Orthorhombic Hf2NbTiC4 from first principles

Hf2NbTiC4 was built from Hf2ZrTiC4 (Pmmm; itself made from HfZrC2 by substitution) by replacing Zr by Nb.

How was it computed?
LDA: plane-wave DFT (GPAW), gave the structure
MACE-MPA-0: machine-learned potential, relaxed for itself

Computing times, on virtual CPUs of a shared server
Method | k-points | One run
LDA (GPAW) | 11×8×6 | 1.7 min on 4 CPUs
r2SCAN (VASP) | 11×8×6 | not given
MACE-MPA-0 | n/a | under 1 s on 1 CPU
One run is the wall time to compute the 8-atom cell from scratch, at fixed geometry with those k-points, plus any analysis of its bands, orbitals and charges, which differs between methods.

The density of states is a broadened average over interpolated bands, and can be 20% or more from the value at the Fermi level itself. The formation energy's elemental references include diamond-cubic C.

Where are the atoms?
The crystal is orthorhombic (Pmmm). Its primitive cell in POSCAR format:
Hf2NbTiC4
1.0
3.1624 0 0
0 4.461 0
0 0 6.3224
C Ti Nb Hf
4 1 1 2
Direct
0 0.5 0.7519
0.5 0 0
0 0.5 0.2481
0.5 0 0.5
0.5 0.5 0
0.5 0.5 0.5
0 0 0.7524
0 0 0.2476

What does the calculation predict?
Property | LDA | MACE-MPA-0
Formation energy (eV/atom) | −0.884 | −0.850
Volume per atom (Å³) | 11.15 | 11.77
Bulk modulus (GPa) | n/a | 274
Density of states at E_F (states/eV per atom) | 0.23 | n/a

It has no band gap in LDA, and the states at the Fermi level are mainly Nb d, Ti d and C p.

What is known of its stability?
At 0 K, MACE-MPA-0 finds no imaginary vibration in a supercell of 32 atoms.